Orthorhombic PdAgSn8 from first principles

PdAgSn8 was modelled from PdAuSn8 (C2; itself made from AuSn4 by substitution) by replacing Au by Ag.

PBE: plane-wave DFT (Quantum ESPRESSO), gave the structure
PET-OMat-S: machine-learned potential, relaxed for itself

Computing times, on virtual CPUs of a shared server
Method | k-points | One run
PBE (Quantum ESPRESSO) | 5×5×5 | 3.5 min on 8 CPUs
TPSS (VASP) | 5×5×5 | not given
PET-OMat-S | n/a | under 1 s on 1 CPU
One run is the wall time to compute the 10-atom cell from scratch, at fixed geometry with those k-points, plus any analysis of its bands, orbitals and charges, which differs between methods.

The density of states is a broadened average over interpolated bands, and can be 20% or more from the value at the Fermi level itself.

data_PdAgSn8
_symmetry_space_group_name_H-M 'C222'
_symmetry_Int_Tables_number 21
_cell_length_a 6.617
_cell_length_b 11.851
_cell_length_c 6.529
_cell_angle_alpha 90
_cell_angle_beta 90
_cell_angle_gamma 90
loop_
_atom_site_label
_atom_site_fract_x
_atom_site_fract_y
_atom_site_fract_z
Pd1 0 0 0
Sn1 0.3244 0.1274 0.1625
Sn2 0.1618 0.13 0.6754
Ag1 0 0.5 0.5

At 0 K, local-orbital revPBE in the program SIESTA finds no imaginary vibration at the zone centre.

Property | PBE | PET-OMat-S
Formation energy (eV/atom) | −0.095 | −0.111
Volume per atom (Å³) | 25.60 | 25.82
Bulk modulus (GPa) | n/a | 45
Density of states at E_F (states/eV per atom) | 0.45 | n/a
Highest phonon at Γ (cm⁻¹) | n/a | 145

It has no band gap in PBE.